Relaxed structures: La2Hf2O5Se2

Films of La2Hf2O5Se2 with (101) faces were cut to different thicknesses. Each has the bulk's composition, and bare surfaces. Indices refer to the conventional cell of the ordered crystal (I4/mmm). The in-plane lattice was held at the bulk's, and all atoms relaxed.

La2Hf2O5Se2 (I4/mmm), relaxed in PBEsol:
{"group": "I4/mmm", "cell": {"a": 4.039, "c": 24.443}, "sites": [["Hf", "4e", 0, 0, 0.0791], ["La", "4e", 0, 0, 0.3349], ["O", "2a", 0, 0, 0], ["O", "8g", 0, 0.5, 0.0997], ["Se", "4e", 0, 0, 0.2049]]}

La2Hf2O5Se2 (I4/mmm), relaxed in r2SCAN+rVV10:
{"group": "I4/mmm", "cell": {"a": 4.051, "c": 24.662}, "sites": [["Hf", "4e", 0, 0, 0.0782], ["La", "4e", 0, 0, 0.3356], ["O", "2a", 0, 0, 0], ["O", "8g", 0, 0.5, 0.0987], ["Se", "4e", 0, 0, 0.2042]]}

The (101) surface of La2Hf2O5Se2 (I4/mmm), 4.0 Å film, relaxed in HSE06:
11
Lattice="4.0552 0 0 -2.0276 12.5335 0 0 0 16.1905" pbc="T T F"
Se 2.028 6.721 6.686
O 0 2.431 6.982
O 0 9.6 7.39
La 2.028 3.796 7.452
Hf 2.028 9.942 7.696
O 2.028 11.867 8.095
Hf 0 1.259 8.494
La 0 7.405 8.738
O 2.028 1.601 8.801
O 2.028 8.77 9.208
Se 0 4.481 9.504

The (101) surface of La2Hf2O5Se2 (I4/mmm), 4.0 Å film, relaxed in PBEsol:
11
Lattice="4.0391 0 0 -2.0196 12.3872 0 0 0 16.1905" pbc="T T F"
Se 2.02 6.703 6.757
O 0 2.413 6.895
La 2.02 3.758 7.368
O 0 9.444 7.466
Hf 2.02 9.79 7.748
O 2.02 11.729 8.095
Hf 0 1.281 8.443
O 2.02 1.627 8.725
La 0 7.312 8.823
O 2.02 8.657 9.296
Se 0 4.367 9.434

The (101) surface of La2Hf2O5Se2 (I4/mmm), 4.0 Å film, relaxed in r2SCAN:
11
Lattice="4.0609 0 0 -2.0305 12.5592 0 0 0 16.1905" pbc="T T F"
Se 2.03 6.732 6.694
O 0 2.414 6.984
O 0 9.627 7.377
La 2.03 3.794 7.45
Hf 2.03 9.97 7.685
O 2.03 11.892 8.095
Hf 0 1.254 8.505
La 0 7.43 8.74
O 2.03 1.597 8.813
O 2.03 8.81 9.207
Se 0 4.492 9.496

The (101) surface of La2Hf2O5Se2 (I4/mmm), 4.0 Å film, relaxed in r2SCAN+rVV10:
11
Lattice="4.0511 0 0 -2.0255 12.496 0 0 0 16.1905" pbc="T T F"
Se 2.026 6.731 6.713
O 0 2.411 6.946
La 2.026 3.782 7.41
O 0 9.562 7.412
Hf 2.026 9.904 7.71
O 2.026 11.832 8.095
Hf 0 1.264 8.481
O 2.026 1.605 8.778
La 0 7.385 8.781
O 2.026 8.757 9.245
Se 0 4.436 9.477

The (101) surface of La2Hf2O5Se2 (I4/mmm), 8.0 Å film, relaxed in HSE06:
22
Lattice="4.0552 0 0 -2.0276 12.5335 0 0 0 20.1756" pbc="T T F"
O 0 2.508 6.58
La 2.028 3.697 6.91
Se 2.028 7.25 7.074
O 2.028 11.904 7.824
O 0 9.657 8.007
Hf 2.028 9.929 8.02
Hf 0 1.265 8.239
O 2.028 1.797 8.349
Se 0 4.396 8.995
La 0 7.508 9.296
O 2.028 9.186 9.859
O 0 1.349 10.317
La 2.028 3.027 10.88
Se 2.028 6.139 11.18
O 0 8.737 11.826
Hf 2.028 9.27 11.937
Hf 0 0.606 12.156
O 2.028 0.877 12.169
O 2.028 11.164 12.351
Se 0 3.285 13.102
La 0 6.838 13.266
O 2.028 8.027 13.595

The (101) surface of La2Hf2O5Se2 (I4/mmm), 8.0 Å film, relaxed in PBEsol:
22
Lattice="4.0391 0 0 -2.0196 12.3872 0 0 0 20.1756" pbc="T T F"
O 0 2.524 6.632
La 2.02 3.737 6.965
Se 2.02 7.038 7.094
O 2.02 11.777 7.85
O 0 9.502 7.893
Hf 2.02 9.804 7.976
Hf 0 1.29 8.276
O 2.02 1.807 8.419
Se 0 4.34 9.056
La 0 7.41 9.284
O 2.02 9.078 9.804
O 0 1.333 10.371
La 2.02 3.002 10.891
Se 2.02 6.072 11.12
O 0 8.604 11.756
Hf 2.02 9.122 11.9
Hf 0 0.608 12.2
O 2.02 0.91 12.283
O 2.02 11.022 12.326
Se 0 3.374 13.082
La 0 6.675 13.21
O 2.02 7.888 13.544

The (101) surface of La2Hf2O5Se2 (I4/mmm), 8.0 Å film, relaxed in r2SCAN:
22
Lattice="4.0609 0 0 -2.0305 12.5592 0 0 0 20.1756" pbc="T T F"
O 0 2.49 6.551
La 2.03 3.686 6.873
Se 2.03 7.32 7.08
O 2.03 11.925 7.805
Hf 2.03 9.95 8.044
O 0 9.702 8.064
Hf 0 1.255 8.218
O 2.03 1.795 8.329
Se 0 4.417 8.954
La 0 7.531 9.322
O 2.03 9.201 9.887
O 0 1.356 10.288
La 2.03 3.026 10.853
Se 2.03 6.14 11.221
O 0 8.762 11.846
Hf 2.03 9.302 11.957
Hf 0 0.606 12.132
O 2.03 0.855 12.111
O 2.03 11.19 12.37
Se 0 3.236 13.096
La 0 6.871 13.302
O 2.03 8.067 13.625

The (101) surface of La2Hf2O5Se2 (I4/mmm), 8.0 Å film, relaxed in r2SCAN+rVV10:
22
Lattice="4.0511 0 0 -2.0255 12.496 0 0 0 20.1756" pbc="T T F"
O 0 2.5 6.588
La 2.026 3.719 6.908
Se 2.026 7.19 7.074
O 2.026 11.874 7.838
O 0 9.626 7.974
Hf 2.026 9.901 8.008
Hf 0 1.273 8.251
O 2.026 1.803 8.379
Se 0 4.383 8.999
La 0 7.48 9.298
O 2.026 9.157 9.841
O 0 1.347 10.335
La 2.026 3.023 10.877
Se 2.026 6.12 11.176
O 0 8.7 11.796
Hf 2.026 9.23 11.924
Hf 0 0.603 12.167
O 2.026 0.877 12.202
O 2.026 11.125 12.337
Se 0 3.313 13.101
La 0 6.784 13.268
O 2.026 8.003 13.588

The (101) surface of La2Hf2O5Se2 (I4/mmm), 12.0 Å film, relaxed in HSE06:
33
Lattice="4.0552 0 0 -2.0276 12.5335 0 0 0 24.1607" pbc="T T F"
O 0 2.522 6.647
La 2.028 3.74 6.931
Se 2.028 7.169 7.051
O 0 9.663 7.864
Hf 2.028 9.943 7.935
O 2.028 11.928 7.863
Hf 0 1.282 8.31
O 2.028 1.833 8.431
Se 0 4.453 9.013
La 0 7.531 9.273
O 2.028 9.195 9.751
O 0 1.419 10.392
La 2.028 3.01 10.782
Se 2.028 6.287 11.236
O 0 8.804 11.773
Hf 2.028 9.283 11.839
O 2.028 11.201 12.08
Hf 0 0.586 12.322
O 2.028 1.065 12.388
Se 0 3.582 12.925
La 0 6.859 13.379
O 2.028 8.45 13.769
O 0 0.673 14.409
La 2.028 2.338 14.888
Se 2.028 5.416 15.148
O 0 8.036 15.729
Hf 2.028 8.586 15.851
Hf 2.028 12.459 16.226
O 2.028 0.206 16.297
O 2.028 10.474 16.298
Se 0 2.7 17.109
La 0 6.128 17.229
O 2.028 7.346 17.514

The (101) surface of La2Hf2O5Se2 (I4/mmm), 12.0 Å film, relaxed in PBEsol:
33
Lattice="4.0391 0 0 -2.0196 12.3872 0 0 0 24.1607" pbc="T T F"
O 0 2.542 6.676
La 2.02 3.769 6.969
Se 2.02 7.017 7.096
O 0 9.519 7.83
Hf 2.02 9.817 7.927
O 2.02 11.798 7.871
Hf 0 1.302 8.323
O 2.02 1.841 8.463
Se 0 4.413 9.056
La 0 7.438 9.302
O 2.02 9.084 9.743
O 0 1.414 10.411
La 2.02 2.992 10.788
Se 2.02 6.194 11.236
O 0 8.68 11.741
Hf 2.02 9.156 11.833
O 2.02 11.07 12.08
Hf 0 0.598 12.327
O 2.02 1.073 12.42
Se 0 3.56 12.925
La 0 6.761 13.373
O 2.02 8.339 13.75
O 0 0.669 14.418
La 2.02 2.315 14.859
Se 2.02 5.341 15.105
O 0 7.913 15.698
Hf 2.02 8.451 15.837
Hf 2.02 12.324 16.234
O 2.02 0.235 16.331
O 2.02 10.343 16.289
Se 0 2.736 17.065
La 0 5.984 17.191
O 2.02 7.211 17.485

The (101) surface of La2Hf2O5Se2 (I4/mmm), 12.0 Å film, relaxed in r2SCAN:
33
Lattice="4.0609 0 0 -2.0305 12.5592 0 0 0 24.1607" pbc="T T F"
O 0 2.498 6.629
La 2.03 3.725 6.902
Se 2.03 7.213 7.043
O 0 9.695 7.881
Hf 2.03 9.961 7.942
O 2.03 11.949 7.861
Hf 0 1.272 8.305
O 2.03 1.825 8.423
Se 0 4.46 8.981
La 0 7.548 9.273
O 2.03 9.216 9.761
O 0 1.417 10.386
La 2.03 3.02 10.771
Se 2.03 6.301 11.243
O 0 8.828 11.779
Hf 2.03 9.305 11.845
O 2.03 11.224 12.08
Hf 0 0.583 12.316
O 2.03 1.061 12.382
Se 0 3.588 12.918
La 0 6.869 13.39
O 2.03 8.471 13.775
O 0 0.672 14.4
La 2.03 2.341 14.888
Se 2.03 5.429 15.18
O 0 8.064 15.738
Hf 2.03 8.617 15.855
Hf 2.03 12.487 16.219
O 2.03 0.194 16.28
O 2.03 10.499 16.3
Se 0 2.676 17.117
La 0 6.164 17.258
O 2.03 7.391 17.532

The (101) surface of La2Hf2O5Se2 (I4/mmm), 12.0 Å film, relaxed in r2SCAN+rVV10:
33
Lattice="4.0511 0 0 -2.0255 12.496 0 0 0 24.1607" pbc="T T F"
O 0 2.51 6.643
La 2.026 3.749 6.918
Se 2.026 7.136 7.055
O 0 9.635 7.864
Hf 2.026 9.913 7.938
O 2.026 11.895 7.871
Hf 0 1.285 8.314
O 2.026 1.831 8.441
Se 0 4.442 9.006
La 0 7.505 9.285
O 2.026 9.166 9.754
O 0 1.414 10.397
La 2.026 3.013 10.777
Se 2.026 6.26 11.241
O 0 8.776 11.76
Hf 2.026 9.252 11.84
O 2.026 11.167 12.08
Hf 0 0.587 12.321
O 2.026 1.063 12.4
Se 0 3.579 12.92
La 0 6.826 13.384
O 2.026 8.425 13.763
O 0 0.673 14.407
La 2.026 2.334 14.876
Se 2.026 5.397 15.155
O 0 8.008 15.72
Hf 2.026 8.554 15.846
Hf 2.026 12.422 16.223
O 2.026 0.204 16.297
O 2.026 10.44 16.289
Se 0 2.703 17.106
La 0 6.09 17.243
O 2.026 7.329 17.518
